Crystal record: SrAg4CTe (R3m)

The starting structure is that of SrAg4Sb2 (R-3m), with Sb replaced by equal parts of C and Te in one ordered arrangement.

Structure relaxed by PBE in the program VASP. Relaxed separately: the machine-learned potential PET-MAD-S 1.6.

Computing times, on virtual CPUs of a shared server
Method | k-points | One run
PBE (VASP) | 9×9×9 | 3.4 min on 2 CPUs
r2SCAN+D4 (VASP) | 9×9×9 | 5.4 min on 4 CPUs
PET-MAD-S 1.6 | n/a | under 1 s on 1 CPU
One run is the wall time to compute the 7-atom cell from scratch, at fixed geometry with those k-points, plus any analysis of its bands, orbitals and charges, which differs between methods.

A machine-learned potential finds that this structure, once disturbed, distorts and gains at least 110 meV per atom. The density of states is a broadened average over interpolated bands, and can be 20% or more from the value at the Fermi level itself. The formation energy's elemental references include diamond-cubic C.

Formation energy (eV/atom): PBE gives 0.263, PET-MAD-S 1.6 gives 0.204
Volume per atom (Å³): PBE gives 21.53, PET-MAD-S 1.6 gives 20.91
Density of states at E_F (states/eV per atom): PBE gives 0.26

It has no band gap in PBE.

At 0 K, PET-MAD-S 1.6 finds it unstable, with imaginary vibration at the zone centre (down to 114i cm⁻¹). In PBE it is unstable against its elements.

data_SrAg4CTe
_symmetry_space_group_name_H-M 'R3m'
_symmetry_Int_Tables_number 160
_cell_length_a 4.576
_cell_length_b 4.576
_cell_length_c 24.928
_cell_angle_alpha 90
_cell_angle_beta 90
_cell_angle_gamma 120
loop_
_atom_site_label
_atom_site_fract_x
_atom_site_fract_y
_atom_site_fract_z
C1 0 0 0.2569
Sr1 0 0 0.9785
Ag1 0 0 0.8493
Ag2 0 0 0.1718
Ag3 0 0 0.5671
Ag4 0 0 0.4448
Te1 0 0 0.7317